Relaxed structures: Ge8S3Se5

In Ge8S3Se5, one S atom in 6 (site 2 of 3) was replaced by As or Sb. All runs used one cell of 32 atoms, in which the atoms and the lattice relaxed.

Ge8S3Se5 (Pm), relaxed in r2SCAN+rVV10:
{"group": "Pm", "cell": {"a": 4.489, "b": 3.733, "c": 21.649, "beta": 90.15}, "sites": [["Ge", "1a", 0.6111, 0, 0.8082], ["Ge", "1a", 0.6361, 0, 0.3132], ["Ge", "1a", 0.8685, 0, 0.5633], ["Ge", "1a", 0.8895, 0, 0.0636], ["Ge", "1b", 0.1041, 0.5, 0.4373], ["Ge", "1b", 0.1128, 0.5, 0.9356], ["Ge", "1b", 0.3703, 0.5, 0.6844], ["Ge", "1b", 0.3923, 0.5, 0.1913], ["S", "1a", 0.0196, 0, 0.6709], ["S", "1b", 0.5179, 0.5, 0.5771], ["S", "1b", 0.9847, 0.5, 0.3282], ["Se", "1a", 0.011, 0, 0.1794], ["Se", "1a", 0.4869, 0, 0.4275], ["Se", "1a", 0.4936, 0, 0.924], ["Se", "1b", 0.5089, 0.5, 0.0756], ["Se", "1b", 0.9927, 0.5, 0.8201]]}

Ge8S3Se5 (Pm), relaxed in rVV10:
{"group": "Pm", "cell": {"a": 4.481, "b": 3.863, "c": 22.116, "beta": 90.2}, "sites": [["Ge", "1a", 0.6206, 0, 0.8082], ["Ge", "1a", 0.6426, 0, 0.3137], ["Ge", "1a", 0.8619, 0, 0.5641], ["Ge", "1a", 0.8804, 0, 0.0635], ["Ge", "1b", 0.1098, 0.5, 0.4369], ["Ge", "1b", 0.1214, 0.5, 0.9355], ["Ge", "1b", 0.3648, 0.5, 0.6836], ["Ge", "1b", 0.3835, 0.5, 0.1912], ["S", "1a", 0.0046, 0, 0.6722], ["S", "1b", 0.502, 0.5, 0.5758], ["S", "1b", 0.9995, 0.5, 0.3274], ["Se", "1a", 0.5019, 0, 0.4287], ["Se", "1a", 0.5116, 0, 0.9249], ["Se", "1a", 0.9936, 0, 0.1802], ["Se", "1b", 0.0108, 0.5, 0.8193], ["Se", "1b", 0.4908, 0.5, 0.0747]]}

As substituting for S (site 2 of 3) in Ge8S3Se5 (Pm), 1 in 6, relaxed in r2SCAN+rVV10:
32
Lattice="-4.3838 3.7585 0.0552 4.3838 3.7585 -0.0552 0.279 3.7585 -21.8926" pbc="T T T"
Ge 0.968 5.658 -20.542
Ge 0.968 9.376 -20.542
Se 2.677 7.517 -20.387
Se -1.717 7.517 -20.273
Se 0.524 5.674 -18.007
Se 0.524 9.36 -18.007
Ge -1.237 7.517 -17.772
Ge 3.264 7.517 -17.771
As -0.18 3.758 -14.952
Ge -2.77 5.584 -14.788
Ge 1.613 5.691 -14.844
S 0.082 7.517 -14.634
S 2.188 5.611 -12.519
S -2.195 5.665 -12.464
Ge -0.613 3.758 -12.377
Ge -0.6 7.517 -12.231
Ge -3.953 5.639 -9.477
Ge 0.43 5.637 -9.532
Se -2.234 3.758 -9.296
Se 2.141 3.758 -9.345
S -0.024 1.882 -7.16
S -0.024 5.635 -7.16
Ge 2.812 3.758 -6.864
Ge -1.584 3.758 -6.822
Ge -2.571 5.632 -4.162
Ge 1.812 5.643 -4.217
Se 0.116 3.758 -3.944
Se 0.111 7.517 -3.936
Se -2.058 5.633 -1.66
Se 2.325 5.643 -1.716
Ge 4.016 3.758 -1.45
Ge -0.347 3.758 -1.428

As substituting for S (site 2 of 3) in Ge8S3Se5 (Pm), 1 in 6, relaxed in rVV10:
32
Lattice="-4.3432 3.903 0.0627 4.3432 3.903 -0.0627 0.3053 3.903 -22.5695" pbc="T T T"
Ge 1.106 5.871 -21.144
Se 2.855 7.806 -21.111
Ge 1.106 9.741 -21.144
Se -1.477 7.806 -20.953
Se 0.745 5.88 -18.525
Se 0.745 9.732 -18.525
Ge -1.059 7.806 -18.378
Ge 3.362 7.806 -18.413
As -0.375 3.903 -15.45
Ge 1.529 5.956 -15.255
Ge -2.814 5.753 -15.193
S -0.084 7.806 -15.075
S 2.025 5.827 -12.86
S -2.318 5.882 -12.797
Ge -0.709 3.903 -12.736
Ge -0.69 7.806 -12.6
Ge 0.436 5.853 -9.781
Se 2.189 3.903 -9.658
Ge -3.907 5.856 -9.719
Se -2.144 3.903 -9.607
S 0.059 1.954 -7.352
S 0.059 5.852 -7.352
Ge -1.54 3.903 -7.055
Ge 2.817 3.903 -7.096
Ge -2.573 5.846 -4.273
Ge 1.771 5.863 -4.336
Se 0.035 3.903 -4.104
Se 0.028 7.806 -4.103
Se 2.226 5.863 -1.763
Se -2.117 5.846 -1.7
Ge -0.358 3.903 -1.515
Ge 3.957 3.903 -1.54

Sb substituting for S (site 2 of 3) in Ge8S3Se5 (Pm), 1 in 6, relaxed in r2SCAN+rVV10:
32
Lattice="-4.3861 3.7816 0.0486 4.3861 3.7816 -0.0486 0.2331 3.7816 -22.1988" pbc="T T T"
Ge 0.865 5.685 -20.907
Ge 0.865 9.441 -20.907
Se 2.585 7.563 -20.786
Se -1.82 7.563 -20.63
Se 0.423 5.697 -18.388
Se 0.423 9.429 -18.388
Ge 3.133 7.563 -18.228
Ge -1.316 7.563 -18.14
Sb -0.295 3.782 -15.239
Ge -2.682 5.553 -14.857
Ge 1.705 5.792 -14.906
S 0.12 7.563 -14.702
S 2.208 5.633 -12.584
S -2.178 5.712 -12.535
Ge -0.617 3.782 -12.39
Ge -0.574 7.563 -12.303
Ge 0.431 5.668 -9.595
Ge -3.955 5.676 -9.546
Se -2.243 3.782 -9.371
Se 2.14 3.782 -9.409
S -0.028 1.894 -7.231
S -0.028 5.669 -7.231
Ge -1.583 3.782 -6.891
Ge 2.813 3.782 -6.926
Ge 1.807 5.678 -4.279
Ge -2.579 5.667 -4.231
Se 0.113 3.782 -4.016
Se 0.106 7.563 -4.019
Se 2.316 5.679 -1.784
Se -2.07 5.666 -1.735
Ge -0.361 3.782 -1.499
Ge 4.007 3.782 -1.528

Sb substituting for S (site 2 of 3) in Ge8S3Se5 (Pm), 1 in 6, relaxed in rVV10:
32
Lattice="-4.371 3.916 0.0814 4.371 3.916 -0.0814 0.3917 3.916 -22.769" pbc="T T T"
Ge 1.267 5.883 -21.376
Se 3.013 7.832 -21.414
Ge 1.267 9.781 -21.376
Se -1.332 7.832 -21.179
Se 0.914 5.893 -18.758
Se 0.913 9.771 -18.758
Ge 3.535 7.832 -18.745
Ge -0.888 7.832 -18.611
Sb -0.427 3.916 -15.612
Ge 1.553 6.02 -15.306
Ge -2.818 5.728 -15.225
S -0.09 7.832 -15.126
S 2.028 5.841 -12.913
S -2.343 5.907 -12.832
Ge -0.751 3.916 -12.674
Ge -0.712 7.832 -12.645
Ge 0.43 1.963 -9.826
Ge 0.43 5.869 -9.826
Se 2.186 3.916 -9.709
Se -2.185 3.916 -9.636
S 0.052 1.963 -7.401
S 0.052 5.869 -7.401
Ge 2.843 3.916 -7.151
Ge -1.537 3.916 -7.083
Ge 1.802 5.884 -4.396
Ge -2.569 5.864 -4.314
Se 0.07 3.916 -4.157
Se 0.06 7.832 -4.165
Se -2.09 5.864 -1.75
Se 2.281 5.884 -1.832
Ge -0.329 3.916 -1.567
Ge 4.011 3.916 -1.619
